Crystal record: SnZr3Ge4 (P3m1)

SnZr3Ge4 was modelled from SnSi3Ge4 (P3m1; itself made from Si by substitution) by replacing Si by Zr.

How was it computed?
Structure relaxed by PBE in the program VASP. Relaxed separately: the machine-learned potential PET-MAD-S 1.6.

Computing times, on virtual CPUs of a shared server
Method | k-points | One run
PBE (VASP) | 8×8×1 | 4.6 min on 8 CPUs
PET-MAD-S 1.6 | n/a | under 1 s on 1 CPU
One run is the wall time to compute the 16-atom cell from scratch, at fixed geometry with those k-points, plus any analysis of its bands, orbitals and charges, which differs between methods.

An atom moved by 0.9 Å as the cell relaxed, so its bonds may not be those that it was built with. The cell's proportions changed by 25% as it relaxed. A machine-learned potential finds that this structure, once disturbed, distorts and gains at least 489 meV per atom.

Where are the atoms?
The crystal is trigonal (P3m1). Its primitive cell in extended XYZ format, in Å:
16
Lattice="-2.2842 3.9563 0 -2.2842 -3.9563 0 0 0 24.2047" pbc="T T T"
Zr -2.284 1.319 2.779
Zr -2.284 1.319 5.934
Zr -2.284 -1.319 12.562
Zr -2.284 1.319 15.489
Zr -2.284 1.319 21.515
Zr -2.284 -1.319 24.02
Ge -2.284 1.319 24.203
Ge -2.284 -1.319 2.424
Ge -2.284 -1.319 4.918
Ge -2.284 -1.319 9.68
Ge -2.284 1.319 12.618
Ge -2.284 -1.319 15.152
Ge -2.284 1.319 18.655
Ge -2.284 -1.319 21.282
Sn -2.284 1.319 8.831
Sn -2.284 -1.319 17.78

What does the calculation predict?
Property | PBE | PET-MAD-S 1.6
Formation energy (eV/atom) | 0.060 | 0.002
Volume per atom (Å³) | 27.34 | 26.85

It has no band gap in PBE.

What is known of its stability?
At 0 K, PET-MAD-S 1.6 finds it unstable, with imaginary vibration at the zone centre (down to 53i cm⁻¹). In PBE it is unstable against its elements.